Crystal record: Li2CaOSe (P4/mmm)

The starting structure is a calculated one from the Alexandria database (agm001609258).

Method
HSE06: hybrid DFT (VASP), gave the structure
r2SCAN: meta-GGA DFT (VASP), relaxed for itself
RPA@r2SCAN: random-phase approximation (VASP), at the HSE06 geometry
SevenNet-l3i5: machine-learned potential, relaxed for itself

Computing times, on virtual CPUs of a shared AMD EPYC server
Method | k-points | One run
HSE06 (VASP) | 6×6×5 | 7.7 min on 16 CPUs
r2SCAN (VASP) | 6×6×5 | 68 s on 1 CPU
MS-PBEl (VASP) | 6×6×5 | 69 s on 1 CPU
r2SCAN+D4 (VASP) | 6×6×5 | 1.9 min on 1 CPU
HSE12s (VASP) | 4×4×4 | 3.1 min on 16 CPUs
RPA@r2SCAN (VASP) | n/a | 30 min on 8 CPUs
HSE06+BSE (VASP) | 6×6×6 | 9.4 min on 16 CPUs
SevenNet-l3i5 | n/a | under 1 s on 1 CPU
One run is the wall time to compute the 5-atom cell from scratch, at fixed geometry with those k-points, plus any analysis of its bands, orbitals and charges, which differs between methods. Semilocal runs correct the energies, forces and stresses of HSE06 (VASP) and HSE12s (VASP) for a coarse k-mesh, and a single run's time leaves them out. The time of a method with +BSE in its name includes its semilocal bands and screening, but not the run whose gap it borrows. The RPA's time for a cell covers about twenty starts of its program, on the primitive cell and several k-meshes, which count as one run.

The RPA's numerical error is about 5 meV per atom in a crystal with a clear gap and 15 in one without, or at times three times that, so it doesn't resolve smaller differences.

Structure
The crystal is tetragonal (P4/mmm). Its primitive cell in fractional coordinates:
a, b, c = 4.09, 4.09, 4.61 Å; α, β, γ = 90°, 90°, 90°
Li 0 0.5 0.5
Li 0.5 0 0.5
O 0 0 0.5
Ca 0 0 0
Se 0.5 0.5 0

Properties
Property | Method and value
Band gap (eV) | HSE06 gives 3.72, r2SCAN gives 3.04
Formation energy (eV/atom) | HSE06 gives −1.981, r2SCAN gives −2.097, RPA@r2SCAN gives −2.087, SevenNet-l3i5 gives −1.851
Volume per atom (Å³) | HSE06 gives 15.42, r2SCAN gives 15.46, SevenNet-l3i5 gives 15.81
Bulk modulus (GPa) | SevenNet-l3i5 gives 60
Harmonic-mean electron mass (m_e) | r2SCAN gives 0.407
Harmonic-mean hole mass (m_e) | r2SCAN gives 0.71
Shear modulus (GPa) | SevenNet-l3i5 gives 36

In HSE06 the gap is indirect; the valence edge is mainly Se p. Excitons were added by the Bethe-Salpeter equation (HSE06+BSE, in VASP), on r2SCAN bands moved rigidly to the gap of HSE06. The equation's k-mesh and limited bands can put its refractive index 5% off, or 10% near the absorption edge. HSE06's gap is often 1 to 3 eV too narrow in a wide-gap crystal, and about 1 eV in a thin film, which puts the excitons too low by as much, and an index up to 15% too high. In HSE06+BSE, the mean refractive index at 589 nm is 2.37.

Stability
At 0 K, PBEsol in the program VASP finds it unstable, with imaginary vibration at the zone centre (down to 84i cm⁻¹), though PBEsol in the program Quantum ESPRESSO finds no imaginary vibration at the zone centre.